Relaxed structures: Ba2SnPbO6

The Sn and Pb atoms of Ba2SnPbO6 were arranged in different patterns on the sites that they share. All patterns used one cell of 20 atoms with 4 of these sites, and the atoms and the lattice relaxed.

Ba2SnPbO6 (I4/mmm), relaxed in r2SCAN (VASP):
{"group": "I4/mmm", "cell": {"a": 5.969, "c": 8.438}, "sites": [["Ba", "4d", 0, 0.5, 0.25], ["O", "4e", 0, 0, 0.2559], ["O", "8h", 0.2441, 0.2441, 0.5], ["Pb", "2a", 0, 0, 0], ["Sn", "2b", 0, 0, 0.5]]}

Ba2SnPbO6 (I4/mmm), relaxed in PBE (VASP):
{"group": "I4/mmm", "cell": {"a": 6.034, "c": 8.53}, "sites": [["Ba", "4d", 0, 0.5, 0.25], ["O", "4e", 0, 0, 0.2559], ["O", "8h", 0.2441, 0.2441, 0.5], ["Pb", "2a", 0, 0, 0], ["Sn", "2b", 0, 0, 0.5]]}

Ba2SnPbO6 (P4/mmm), P4/mmm order with 67% unlike pairs, relaxed in r2SCAN (VASP):
{"group": "P4/mmm", "cell": {"a": 5.97, "c": 4.218}, "sites": [["Ba", "2e", 0, 0.5, 0.5], ["O", "1b", 0, 0, 0.5], ["O", "1d", 0.5, 0.5, 0.5], ["O", "4j", 0.2434, 0.2434, 0], ["Pb", "1c", 0.5, 0.5, 0], ["Sn", "1a", 0, 0, 0]]}

Ba2SnPbO6 (P4/mmm), P4/mmm order with 67% unlike pairs, relaxed in PBE (VASP):
{"group": "P4/mmm", "cell": {"a": 6.035, "c": 4.265}, "sites": [["Ba", "2e", 0, 0.5, 0.5], ["O", "1b", 0, 0, 0.5], ["O", "1d", 0.5, 0.5, 0.5], ["O", "4j", 0.2435, 0.2435, 0], ["Pb", "1c", 0.5, 0.5, 0], ["Sn", "1a", 0, 0, 0]]}

Ba2SnPbO6 (P4/mmm), P4/mmm order with 33% unlike pairs, relaxed in r2SCAN (VASP):
{"group": "P4/mmm", "cell": {"a": 4.216, "c": 8.453}, "sites": [["Ba", "2h", 0.5, 0.5, 0.2433], ["O", "2e", 0, 0.5, 0.5], ["O", "2f", 0, 0.5, 0], ["O", "2g", 0, 0, 0.2413], ["Pb", "1b", 0, 0, 0.5], ["Sn", "1a", 0, 0, 0]]}

Ba2SnPbO6 (P4/mmm), P4/mmm order with 33% unlike pairs, relaxed in PBE (VASP):
{"group": "P4/mmm", "cell": {"a": 4.266, "c": 8.544}, "sites": [["Ba", "2h", 0.5, 0.5, 0.2557], ["O", "2e", 0, 0.5, 0.5], ["O", "2f", 0, 0.5, 0], ["O", "2g", 0, 0, 0.2593], ["Pb", "1a", 0, 0, 0], ["Sn", "1b", 0, 0, 0.5]]}
